Relaxed structures from a DFT study of N on P's site in GaP (F-43m); neutral

They can include metastable forms, forms that only their symmetry keeps from distorting, and reference structures, such as a clean host or a free molecule. Many lattices were held, and may come from another functional.

A supercell with the defect (32 Ga, 1 N and 31 P atoms), relaxed in r2SCAN:
64
Lattice="0 10.9335 0 -10.9335 0 0 0 0 10.9335" pbc="T T T"
Ga -5.475 -0.001 0.001
Ga -2.726 2.733 0.001
Ga -5.493 5.44 0.003
Ga -0.001 5.458 0.001
Ga -8.201 8.207 0.001
Ga -2.708 8.225 0.003
Ga -10.763 0.171 0.172
Ga -8.372 2.561 0.172
N -9.566 1.368 1.366
P -4.099 1.367 1.366
P -6.888 4.045 1.366
P -1.31 4.045 1.366
P -9.566 6.834 1.366
P -4.099 6.834 1.366
P -6.888 9.623 1.366
P -1.31 9.623 1.366
Ga -8.372 0.171 2.563
Ga -10.763 2.562 2.563
Ga -2.726 -0.001 2.734
Ga -5.475 2.733 2.734
Ga -2.708 5.44 2.731
Ga -8.201 5.458 2.734
Ga -5.493 8.225 2.731
Ga -0.001 8.207 2.734
P -6.888 1.367 4.044
P -1.31 1.367 4.044
P -9.566 4.045 4.044
P -9.566 9.623 4.044
P -4.098 4.097 4.095
P -6.837 6.836 4.095
P -1.362 6.832 4.095
P -4.101 9.571 4.095
Ga -5.493 0.002 5.441
Ga -2.708 2.73 5.441
Ga -10.931 5.44 5.442
Ga -8.203 8.225 5.441
Ga -0.001 -0.001 5.459
Ga -8.201 2.733 5.459
Ga -5.467 5.466 5.468
Ga -2.734 8.199 5.468
P -9.566 1.367 6.833
P -4.099 1.367 6.833
P -6.837 4.097 6.834
P -1.362 4.097 6.831
P -9.566 6.834 6.833
P -4.099 6.834 6.833
P -6.837 9.571 6.831
P -1.362 9.571 6.834
Ga -8.201 -0.001 8.209
Ga -2.708 0.002 8.227
Ga -5.493 2.73 8.227
Ga -0.001 2.733 8.209
Ga -8.204 5.44 8.227
Ga -2.734 5.466 8.2
Ga -10.931 8.225 8.227
Ga -5.467 8.199 8.2
P -6.888 1.367 9.622
P -1.31 1.367 9.622
P -9.566 4.045 9.622
P -4.101 4.097 9.57
P -6.837 6.832 9.57
P -1.362 6.836 9.57
P -9.566 9.623 9.622
P -4.098 9.571 9.57

A supercell with the defect (108 Ga, 1 N and 107 P atoms), relaxed in r2SCAN:
216
Lattice="0 16.4002 0 -16.4002 0 0 0 0 16.4002" pbc="T T T"
Ga -5.464 0.005 0.005
Ga -8.203 2.729 0.004
Ga -10.976 5.424 0.004
Ga -5.462 5.463 0.003
Ga -13.671 8.197 0.004
Ga -8.211 8.19 0.004
Ga -2.73 8.196 0.003
Ga -16.396 10.937 0.005
Ga -10.937 10.938 0.003
Ga -5.456 10.944 0.004
Ga -8.204 13.671 0.003
Ga -2.691 13.709 0.004
Ga -16.223 0.177 0.177
Ga -13.844 2.557 0.177
N -15.033 1.367 1.367
P -9.575 1.367 1.367
P -4.091 1.367 1.367
P -12.365 4.036 1.369
P -1.302 4.036 1.365
P -6.833 4.098 1.367
P -15.033 6.825 1.367
P -9.591 6.809 1.363
P -4.075 6.809 1.37
P -12.303 9.567 1.367
P -6.833 9.567 1.367
P -1.364 9.567 1.367
P -15.033 12.309 1.367
P -9.591 12.325 1.37
P -4.076 12.325 1.363
P -6.833 15.036 1.367
P -12.365 15.098 1.365
P -1.302 15.098 1.368
Ga -13.844 0.177 2.557
Ga -16.223 2.556 2.557
Ga -8.203 0.005 2.729
Ga -10.945 2.736 2.736
Ga -5.464 2.729 2.729
Ga -2.691 5.424 2.73
Ga -13.664 5.455 2.736
Ga -8.204 5.463 2.731
Ga -16.396 8.197 2.729
Ga -10.937 8.196 2.731
Ga -5.456 8.189 2.73
Ga -13.671 10.937 2.729
Ga -8.211 10.944 2.73
Ga -2.73 10.938 2.731
Ga -10.976 13.709 2.73
Ga -5.463 13.671 2.731
Ga -0.002 13.678 2.736
Ga -2.722 16.398 2.736
P -12.365 1.368 4.035
P -1.302 1.365 4.036
P -15.032 4.036 4.035
P -15.035 15.098 4.036
P -6.833 1.367 4.098
P -9.571 4.098 4.098
P -4.091 4.092 4.092
P -12.302 6.829 4.098
P -6.832 6.83 4.096
P -1.359 6.824 4.093
P -15.034 9.567 4.098
P -9.57 9.568 4.096
P -4.096 9.566 4.096
P -12.308 12.31 4.092
P -6.834 12.304 4.096
P -1.365 12.304 4.098
P -9.577 15.041 4.093
P -4.096 15.035 4.098
Ga -10.976 0.004 5.424
Ga -2.691 2.73 5.424
Ga -16.396 5.424 5.424
Ga -13.67 13.709 5.424
Ga -5.463 0.002 5.463
Ga -13.664 2.736 5.455
Ga -8.204 2.731 5.463
Ga -10.934 5.466 5.466
Ga -5.461 5.461 5.461
Ga -13.669 8.196 5.463
Ga -8.2 8.2 5.464
Ga -2.728 8.194 5.461
Ga -16.398 10.938 5.463
Ga -10.939 10.939 5.461
Ga -5.467 10.933 5.464
Ga -8.206 13.672 5.461
Ga -2.733 13.667 5.466
Ga -0.002 16.398 5.455
P -15.033 1.367 6.825
P -9.591 1.363 6.809
P -4.076 1.37 6.809
P -12.302 4.098 6.829
P -6.833 4.096 6.83
P -1.359 4.092 6.824
P -15.037 6.809 6.809
P -9.567 6.833 6.833
P -4.097 6.831 6.831
P -12.304 9.568 6.83
P -6.833 9.567 6.832
P -1.363 9.566 6.83
P -15.03 12.325 6.809
P -9.569 12.303 6.831
P -4.1 12.3 6.833
P -12.308 15.041 6.824
P -6.834 15.038 6.83
P -1.365 15.035 6.829
Ga -13.671 0.005 8.197
Ga -8.211 0.004 8.19
Ga -2.73 0.002 8.196
Ga -16.396 2.729 8.197
Ga -10.937 2.731 8.196
Ga -5.456 2.73 8.189
Ga -13.669 5.463 8.196
Ga -8.2 5.464 8.2
Ga -2.728 5.461 8.195
Ga -16.396 8.189 8.19
Ga -10.937 8.2 8.2
Ga -5.465 8.199 8.199
Ga -13.67 10.944 8.189
Ga -8.201 10.935 8.199
Ga -2.73 10.933 8.2
Ga -16.398 13.671 8.196
Ga -10.939 13.672 8.195
Ga -5.467 13.67 8.2
P -12.303 1.367 9.567
P -6.833 1.367 9.567
P -1.364 1.367 9.567
P -15.034 4.098 9.567
P -9.57 4.096 9.568
P -4.096 4.096 9.566
P -12.304 6.83 9.568
P -6.833 6.832 9.567
P -1.363 6.83 9.566
P -15.034 9.567 9.567
P -9.568 9.567 9.567
P -4.099 9.567 9.567
P -12.304 12.304 9.566
P -6.833 12.302 9.567
P -1.363 12.304 9.568
P -15.034 15.036 9.567
P -9.57 15.038 9.566
P -4.096 15.038 9.568
Ga -16.396 0.005 10.937
Ga -10.937 0.002 10.938
Ga -5.456 0.004 10.944
Ga -13.671 2.729 10.936
Ga -8.211 2.73 10.944
Ga -2.73 2.731 10.938
Ga -16.398 5.463 10.938
Ga -10.939 5.461 10.939
Ga -5.467 5.464 10.933
Ga -13.67 8.19 10.944
Ga -8.201 8.199 10.935
Ga -2.73 8.2 10.933
Ga -16.396 10.944 10.944
Ga -10.937 10.933 10.933
Ga -5.465 10.935 10.935
Ga -13.669 13.671 10.938
Ga -8.2 13.67 10.933
Ga -2.728 13.672 10.939
P -15.033 1.367 12.309
P -9.591 1.37 12.325
P -4.075 1.363 12.325
P -12.308 4.092 12.31
P -6.834 4.096 12.304
P -1.365 4.098 12.304
P -15.03 6.809 12.325
P -9.569 6.831 12.303
P -4.1 6.833 12.3
P -12.304 9.566 12.304
P -6.833 9.567 12.302
P -1.363 9.568 12.304
P -15.037 12.325 12.325
P -9.567 12.3 12.3
P -4.097 12.303 12.303
P -12.302 15.035 12.304
P -6.832 15.038 12.304
P -1.359 15.041 12.31
Ga -8.204 0.002 13.671
Ga -2.691 0.004 13.709
Ga -10.976 2.729 13.709
Ga -5.462 2.731 13.671
Ga -0.002 2.736 13.678
Ga -13.671 5.424 13.709
Ga -8.206 5.461 13.672
Ga -2.733 5.466 13.667
Ga -16.398 8.196 13.671
Ga -10.939 8.194 13.672
Ga -5.467 8.2 13.67
Ga -13.669 10.938 13.671
Ga -8.2 10.933 13.67
Ga -2.728 10.939 13.672
Ga -16.396 13.709 13.709
Ga -10.934 13.667 13.667
Ga -5.461 13.672 13.672
Ga -13.664 16.398 13.678
P -6.833 1.367 15.036
P -9.576 4.092 15.041
P -4.096 4.098 15.035
P -12.308 6.824 15.041
P -6.834 6.83 15.038
P -1.365 6.829 15.035
P -15.034 9.567 15.036
P -9.57 9.566 15.038
P -4.096 9.568 15.038
P -12.302 12.304 15.035
P -6.833 12.304 15.038
P -1.359 12.31 15.041
P -9.571 15.035 15.035
P -4.091 15.041 15.041
P -12.365 1.365 15.098
P -1.302 1.368 15.098
P -15.035 4.036 15.098
P -15.032 15.098 15.098
Ga -2.722 2.736 16.398
Ga -0.002 5.455 16.398
Ga -13.664 13.678 16.398
Ga -10.945 16.398 16.398

A supercell with the defect (32 Ga, 1 N and 31 P atoms), relaxed in HSE06 with r2SCAN's correction to the forces for the k-mesh:
64
Lattice="0 10.9251 0 -10.9251 0 0 0 0 10.9251" pbc="T T T"
Ga -5.471 0 0
Ga -2.724 2.731 0.001
Ga -5.489 5.436 0.004
Ga 0 5.454 0.001
Ga -8.195 8.201 0.001
Ga -2.706 8.219 0.004
Ga -10.753 0.172 0.173
Ga -8.367 2.558 0.173
N -9.559 1.366 1.365
P -4.097 1.366 1.365
P -6.884 4.041 1.364
P -1.309 4.041 1.366
P -9.559 6.828 1.365
P -4.096 6.829 1.365
P -6.884 9.616 1.366
P -1.309 9.616 1.365
Ga -8.367 0.172 2.559
Ga -10.753 2.559 2.56
Ga -2.724 0 2.732
Ga -5.471 2.731 2.732
Ga -2.706 5.436 2.728
Ga -8.194 5.454 2.731
Ga -5.489 8.219 2.728
Ga 0 8.201 2.732
P -6.884 1.365 4.04
P -1.309 1.367 4.04
P -9.56 4.041 4.04
P -9.558 9.616 4.04
P -4.095 4.093 4.092
P -6.832 6.83 4.092
P -1.361 6.827 4.093
P -4.098 9.564 4.093
Ga -5.489 0.003 5.437
Ga -2.706 2.727 5.437
Ga -10.922 5.436 5.437
Ga -8.198 8.219 5.437
Ga 0 0 5.455
Ga -8.194 2.731 5.455
Ga -5.463 5.462 5.463
Ga -2.732 8.193 5.463
P -9.559 1.366 6.828
P -4.096 1.366 6.828
P -6.832 4.093 6.829
P -1.361 4.093 6.826
P -9.559 6.829 6.828
P -4.096 6.829 6.828
P -6.832 9.564 6.826
P -1.361 9.564 6.83
Ga -8.194 0 8.203
Ga -2.706 0.003 8.22
Ga -5.489 2.728 8.22
Ga 0 2.731 8.203
Ga -8.198 5.436 8.22
Ga -2.732 5.462 8.194
Ga -10.922 8.219 8.22
Ga -5.463 8.193 8.194
P -6.884 1.367 9.615
P -1.309 1.365 9.615
P -9.558 4.041 9.615
P -4.098 4.093 9.563
P -6.832 6.827 9.563
P -1.361 6.83 9.563
P -9.56 9.616 9.615
P -4.095 9.564 9.563

A supercell with the defect (32 Ga, 1 N and 31 P atoms), relaxed in PBEsol with r2SCAN's correction to the forces for the k-mesh:
64
Lattice="0 10.9486 0 -10.9486 0 0 0 0 10.9486" pbc="T T T"
Ga -5.483 -0.001 0.001
Ga -2.729 2.736 0.001
Ga -5.502 5.447 0.005
Ga 0 5.466 0.001
Ga -8.212 8.219 0.001
Ga -2.711 8.237 0.004
Ga -10.776 0.173 0.174
Ga -8.386 2.563 0.174
N -9.58 1.369 1.368
P -4.105 1.369 1.368
P -6.9 4.049 1.366
P -1.311 4.049 1.37
P -9.579 6.844 1.368
P -4.105 6.844 1.368
P -6.899 9.638 1.37
P -1.311 9.638 1.365
Ga -8.385 0.173 2.564
Ga -10.776 2.564 2.564
Ga -2.73 -0.001 2.738
Ga -5.483 2.736 2.738
Ga -2.711 5.447 2.734
Ga -8.212 5.466 2.738
Ga -5.502 8.237 2.734
Ga -0.001 8.219 2.738
P -6.899 1.367 4.048
P -1.311 1.372 4.048
P -9.582 4.049 4.048
P -9.577 9.638 4.048
P -4.104 4.103 4.101
P -6.846 6.845 4.101
P -1.364 6.842 4.101
P -4.107 9.585 4.101
Ga -5.502 0.003 5.449
Ga -2.711 2.733 5.448
Ga -10.946 5.447 5.449
Ga -8.216 8.237 5.448
Ga -0.001 -0.001 5.467
Ga -8.212 2.736 5.467
Ga -5.475 5.474 5.475
Ga -2.738 8.21 5.475
P -9.579 1.369 6.842
P -4.105 1.369 6.842
P -6.846 4.102 6.844
P -1.364 4.103 6.841
P -9.579 6.844 6.842
P -4.105 6.843 6.842
P -6.846 9.585 6.841
P -1.364 9.585 6.844
Ga -8.212 -0.001 8.22
Ga -2.711 0.003 8.239
Ga -5.501 2.732 8.239
Ga 0 2.736 8.22
Ga -8.216 5.447 8.239
Ga -2.738 5.474 8.212
Ga -10.946 8.237 8.239
Ga -5.475 8.21 8.212
P -6.9 1.371 9.637
P -1.311 1.367 9.636
P -9.578 4.049 9.637
P -4.107 4.102 9.583
P -6.846 6.842 9.583
P -1.364 6.845 9.583
P -9.582 9.638 9.636
P -4.104 9.585 9.583
